Crystal record: Mg2LaCu (F-43m)

The starting structure is a calculated one from the Alexandria database (agm003188188).

Structure relaxed by r2SCAN in our DFT code. Also run on that structure: the hybrid HSE06 (VASP). Relaxed separately: PBEsol (our DFT code) and the machine-learned potential MACE-MPA-0.

Computing times, on virtual CPUs of a shared AMD EPYC server
Method | k-points | One run
r2SCAN (our DFT code) | 9×9×9 | 30 s on 1 CPU
r2SCAN (VASP) | 9×9×9 | not given
PBEsol (our DFT code) | 9×9×9 | 18 s on 1 CPU
LAK (VASP) | 9×9×9 | not given
rMGGAC (VASP) | 9×9×9 | not given
HSE06 (VASP) | 8×8×8 | not given
MACE-MPA-0 | n/a | under 1 s on 1 CPU
One run is the wall time to compute the 4-atom cell from scratch, at fixed geometry with those k-points, plus any analysis of its bands, orbitals and charges, which differs between methods. HSE06 (VASP) takes its exact exchange from every second k-point along each axis.

The Fermi velocity is from interpolated bands, which at times puts it 10 to 20% too low. HSE06 tends to make a metal's bands too wide and its moments too large, so a GGA is often nearer to measurement. The density of states is a broadened average over interpolated bands, and can be 20% or more from the value at the Fermi level itself.

Property | r2SCAN | HSE06 | PBEsol | MACE-MPA-0
Formation energy (eV/atom) | −0.079 | n/a | −0.071 | −0.101
Volume per atom (Å³) | 22.78 | n/a | 22.03 | 23.19
Bulk modulus (GPa) | n/a | n/a | 51 | 45
Density of states at E_F (states/eV per atom) | 0.47 | 0.36 | 0.45 | n/a
Shear modulus (GPa) | n/a | n/a | 23 | 16
Debye temperature from elasticity (K) | n/a | n/a | 259 | 222
Highest phonon at Γ (cm⁻¹) | n/a | n/a | 239 | 243
Mean Fermi velocity (10⁵ m/s) | 3.5 | 4.2 | 3.6 | n/a

It has no band gap in r2SCAN. It has none in HSE06 either.

At 0 K, PBEsol finds no imaginary vibration at the zone centre.

The crystal is cubic (F-43m). Its primitive cell in fractional coordinates:
a, b, c = 5.051, 5.051, 5.051 Å; α, β, γ = 60°, 60°, 60°
Mg 0.5 0.5 0.5
Mg 0.75 0.75 0.75
Cu 0.25 0.25 0.25
La 0 0 0